Cs2Al2N2S (C2/m)

Cs2Al2N2S was modelled from Cs2Al2P2S (C2/m) by replacing P by N.

r2SCAN: meta-GGA DFT (our DFT code), gave the structure
HSE06: hybrid DFT (our DFT code), at the r2SCAN geometry
PBEsol: plane-wave DFT (our DFT code), relaxed for itself
PET-OMAD-S: machine-learned potential, relaxed for itself

Computing times, on virtual CPUs of a shared AMD EPYC server
Method | k-points | One run
r2SCAN (our DFT code) | 7×7×7 | 52 s on 1 CPU
PBEsol (our DFT code) | 7×7×7 | 33 s on 1 CPU
mBJ (VASP) | 7×7×7 | not given
TM (VASP) | 7×7×7 | not given
PBEsol0 (VASP) | 4×4×4 | not given
HSE06 (our DFT code) | 4×4×4 | 42 s on 1 CPU
PET-OMAD-S | n/a | under 1 s on 1 CPU
One run is the wall time to compute the 7-atom cell from scratch, at fixed geometry with those k-points, plus any analysis of its bands, orbitals and charges, which differs between methods.

The formation energy's elemental references include the S8 molecule.

The crystal is monoclinic (C2/m). Its primitive cell in fractional coordinates:
a, b, c = 3.443, 6.508, 7.019 Å; α, β, γ = 79.73°, 104.19°, 105.34°
Al 0.7885 0.6454 0.9315
Al 0.2115 0.3546 0.0685
N 0.7952 0.4292 0.1612
N 0.2048 0.5708 0.8388
S 0 0 0
Cs 0.5755 0.7697 0.3813
Cs 0.4245 0.2303 0.6187

Band gap (eV): r2SCAN gives 1.89, HSE06 gives 2.47, PBEsol gives 1.43
Formation energy (eV/atom): r2SCAN gives −0.944, PBEsol gives −0.831, PET-OMAD-S gives −0.859
Volume per atom (Å³): r2SCAN gives 20.85, PBEsol gives 20.28, PET-OMAD-S gives 20.24
Mean static permittivity: r2SCAN gives 11.4, PBEsol gives 12.2
Bulk modulus (GPa): PBEsol gives 43
Harmonic-mean electron mass (m_e): r2SCAN gives 0.552, PBEsol gives 0.541

In r2SCAN the gap is nearly direct; the valence edge is mainly S p. The hybrid PBEsol0 in the program VASP disagrees on the band gap, giving 3.09 eV.

At 0 K, r2SCAN finds no imaginary vibration at the zone centre, though PET-OMAD-S finds it unstable against strain.